Relaxed structures: TiSe

A uniaxial stress strained TiSe along [0001]. Positive strain is tensile. The atoms and the rest of the lattice relaxed, so that the only stress is the imposed one.

TiSe (P63/mmc), relaxed in PBEsol+D3(BJ) (our DFT code):
{"group": "P6_3/mmc", "cell": {"a": 3.298, "c": 6.706}, "sites": [["Se", "2c", "1/3", "2/3", 0.25], ["Ti", "2a", 0, 0, 0]]}

TiSe (P63/mmc), relaxed in rMS-RPBEl (VASP):
{"group": "P6_3/mmc", "cell": {"a": 3.403, "c": 6.834}, "sites": [["Se", "2c", "1/3", "2/3", 0.25], ["Ti", "2a", 0, 0, 0]]}

TiSe (P63/mmc), relaxed in LDA (SIESTA):
{"group": "P6_3/mmc", "cell": {"a": 3.373, "c": 6.725}, "sites": [["Se", "2c", "1/3", "2/3", 0.25], ["Ti", "2a", 0, 0, 0]]}

TiSe (P63/mmc), -1% uniaxial strain along [0001], relaxed in PBEsol (GPAW):
{"group": "P6_3/mmc", "cell": {"a": 3.37, "c": 6.693}, "sites": [["Se", "2c", "1/3", "2/3", 0.25], ["Ti", "2a", 0, 0, 0]]}

TiSe (P63/mmc), -1% uniaxial strain along [0001], relaxed in PBEsol+D3(BJ) (our DFT code):
{"group": "P6_3/mmc", "cell": {"a": 3.31, "c": 6.639}, "sites": [["Se", "2c", "1/3", "2/3", 0.25], ["Ti", "2a", 0, 0, 0]]}

TiSe (P63/mmc), -1% uniaxial strain along [0001], relaxed in rMS-RPBEl (VASP):
{"group": "P6_3/mmc", "cell": {"a": 3.416, "c": 6.766}, "sites": [["Se", "2c", "1/3", "2/3", 0.25], ["Ti", "2a", 0, 0, 0]]}

TiSe (P63/mmc), -1% uniaxial strain along [0001], relaxed in r2SCAN (our DFT code):
{"group": "P6_3/mmc", "cell": {"a": 3.44, "c": 6.679}, "sites": [["Se", "2c", "1/3", "2/3", 0.25], ["Ti", "2a", 0, 0, 0]]}

TiSe (P63/mmc), -1% uniaxial strain along [0001], relaxed in HSE06 (our DFT code):
{"group": "P6_3/mmc", "cell": {"a": 3.379, "c": 6.714}, "sites": [["Se", "2c", "1/3", "2/3", 0.25], ["Ti", "2a", 0, 0, 0]]}

TiSe (P63/mmc), -1% uniaxial strain along [0001], relaxed in LDA (SIESTA):
{"group": "P6_3/mmc", "cell": {"a": 3.387, "c": 6.658}, "sites": [["Se", "2c", "1/3", "2/3", 0.25], ["Ti", "2a", 0, 0, 0]]}

TiSe (P63/mmc), -0.5% uniaxial strain along [0001], relaxed in PBEsol (GPAW):
{"group": "P6_3/mmc", "cell": {"a": 3.364, "c": 6.727}, "sites": [["Se", "2c", "1/3", "2/3", 0.25], ["Ti", "2a", 0, 0, 0]]}

TiSe (P63/mmc), -0.5% uniaxial strain along [0001], relaxed in PBEsol+D3(BJ) (our DFT code):
{"group": "P6_3/mmc", "cell": {"a": 3.304, "c": 6.673}, "sites": [["Se", "2c", "1/3", "2/3", 0.25], ["Ti", "2a", 0, 0, 0]]}

TiSe (P63/mmc), -0.5% uniaxial strain along [0001], relaxed in rMS-RPBEl (VASP):
{"group": "P6_3/mmc", "cell": {"a": 3.409, "c": 6.8}, "sites": [["Se", "2c", "1/3", "2/3", 0.25], ["Ti", "2a", 0, 0, 0]]}

TiSe (P63/mmc), -0.5% uniaxial strain along [0001], relaxed in r2SCAN (our DFT code):
{"group": "P6_3/mmc", "cell": {"a": 3.433, "c": 6.713}, "sites": [["Se", "2c", "1/3", "2/3", 0.25], ["Ti", "2a", 0, 0, 0]]}

TiSe (P63/mmc), -0.5% uniaxial strain along [0001], relaxed in HSE06 (our DFT code):
{"group": "P6_3/mmc", "cell": {"a": 3.374, "c": 6.748}, "sites": [["Se", "2c", "1/3", "2/3", 0.25], ["Ti", "2a", 0, 0, 0]]}

TiSe (P63/mmc), -0.5% uniaxial strain along [0001], relaxed in LDA (SIESTA):
{"group": "P6_3/mmc", "cell": {"a": 3.38, "c": 6.692}, "sites": [["Se", "2c", "1/3", "2/3", 0.25], ["Ti", "2a", 0, 0, 0]]}

TiSe (P63/mmc), +0.5% uniaxial strain along [0001], relaxed in PBEsol (GPAW):
{"group": "P6_3/mmc", "cell": {"a": 3.352, "c": 6.794}, "sites": [["Se", "2c", "1/3", "2/3", 0.25], ["Ti", "2a", 0, 0, 0]]}

TiSe (P63/mmc), +0.5% uniaxial strain along [0001], relaxed in PBEsol+D3(BJ) (our DFT code):
{"group": "P6_3/mmc", "cell": {"a": 3.292, "c": 6.74}, "sites": [["Se", "2c", "1/3", "2/3", 0.25], ["Ti", "2a", 0, 0, 0]]}

TiSe (P63/mmc), +0.5% uniaxial strain along [0001], relaxed in rMS-RPBEl (VASP):
{"group": "P6_3/mmc", "cell": {"a": 3.396, "c": 6.869}, "sites": [["Se", "2c", "1/3", "2/3", 0.25], ["Ti", "2a", 0, 0, 0]]}

TiSe (P63/mmc), +0.5% uniaxial strain along [0001], relaxed in r2SCAN (our DFT code):
{"group": "P6_3/mmc", "cell": {"a": 3.42, "c": 6.78}, "sites": [["Se", "2c", "1/3", "2/3", 0.25], ["Ti", "2a", 0, 0, 0]]}

TiSe (P63/mmc), +0.5% uniaxial strain along [0001], relaxed in HSE06 (our DFT code):
{"group": "P6_3/mmc", "cell": {"a": 3.362, "c": 6.816}, "sites": [["Se", "2c", "1/3", "2/3", 0.25], ["Ti", "2a", 0, 0, 0]]}

TiSe (P63/mmc), +0.5% uniaxial strain along [0001], relaxed in LDA (SIESTA):
{"group": "P6_3/mmc", "cell": {"a": 3.367, "c": 6.759}, "sites": [["Se", "2c", "1/3", "2/3", 0.25], ["Ti", "2a", 0, 0, 0]]}

TiSe (P63/mmc), +1% uniaxial strain along [0001], relaxed in PBEsol (GPAW):
{"group": "P6_3/mmc", "cell": {"a": 3.346, "c": 6.828}, "sites": [["Se", "2c", "1/3", "2/3", 0.25], ["Ti", "2a", 0, 0, 0]]}

TiSe (P63/mmc), +1% uniaxial strain along [0001], relaxed in PBEsol+D3(BJ) (our DFT code):
{"group": "P6_3/mmc", "cell": {"a": 3.286, "c": 6.773}, "sites": [["Se", "2c", "1/3", "2/3", 0.25], ["Ti", "2a", 0, 0, 0]]}

TiSe (P63/mmc), +1% uniaxial strain along [0001], relaxed in rMS-RPBEl (VASP):
{"group": "P6_3/mmc", "cell": {"a": 3.39, "c": 6.903}, "sites": [["Se", "2c", "1/3", "2/3", 0.25], ["Ti", "2a", 0, 0, 0]]}

TiSe (P63/mmc), +1% uniaxial strain along [0001], relaxed in r2SCAN (our DFT code):
{"group": "P6_3/mmc", "cell": {"a": 3.414, "c": 6.814}, "sites": [["Se", "2c", "1/3", "2/3", 0.25], ["Ti", "2a", 0, 0, 0]]}

TiSe (P63/mmc), +1% uniaxial strain along [0001], relaxed in HSE06 (our DFT code):
{"group": "P6_3/mmc", "cell": {"a": 3.357, "c": 6.849}, "sites": [["Se", "2c", "1/3", "2/3", 0.25], ["Ti", "2a", 0, 0, 0]]}

TiSe (P63/mmc), +1% uniaxial strain along [0001], relaxed in LDA (SIESTA):
{"group": "P6_3/mmc", "cell": {"a": 3.36, "c": 6.793}, "sites": [["Se", "2c", "1/3", "2/3", 0.25], ["Ti", "2a", 0, 0, 0]]}

TiSe (P63/mmc), +1% uniaxial strain along [0001], other dimensions held, relaxed in PBEsol (GPAW):
{"group": "P6_3/mmc", "cell": {"a": 3.358, "c": 6.828}, "sites": [["Se", "2c", "1/3", "2/3", 0.25], ["Ti", "2a", 0, 0, 0]]}

TiSe (P63/mmc), +1% uniaxial strain along [0001], other dimensions held, relaxed in PBEsol+D3(BJ) (our DFT code):
{"group": "P6_3/mmc", "cell": {"a": 3.298, "c": 6.773}, "sites": [["Se", "2c", "1/3", "2/3", 0.25], ["Ti", "2a", 0, 0, 0]]}

TiSe (P63/mmc), +1% uniaxial strain along [0001], other dimensions held, relaxed in rMS-RPBEl (VASP):
{"group": "P6_3/mmc", "cell": {"a": 3.403, "c": 6.903}, "sites": [["Se", "2c", "1/3", "2/3", 0.25], ["Ti", "2a", 0, 0, 0]]}

TiSe (P63/mmc), +1% uniaxial strain along [0001], other dimensions held, relaxed in r2SCAN (our DFT code):
{"group": "P6_3/mmc", "cell": {"a": 3.427, "c": 6.814}, "sites": [["Se", "2c", "1/3", "2/3", 0.25], ["Ti", "2a", 0, 0, 0]]}

TiSe (P63/mmc), +1% uniaxial strain along [0001], other dimensions held, relaxed in HSE06 (our DFT code):
{"group": "P6_3/mmc", "cell": {"a": 3.368, "c": 6.849}, "sites": [["Se", "2c", "1/3", "2/3", 0.25], ["Ti", "2a", 0, 0, 0]]}

TiSe (P63/mmc), +1% uniaxial strain along [0001], other dimensions held, relaxed in LDA (SIESTA):
{"group": "P6_3/mmc", "cell": {"a": 3.373, "c": 6.793}, "sites": [["Se", "2c", "1/3", "2/3", 0.25], ["Ti", "2a", 0, 0, 0]]}
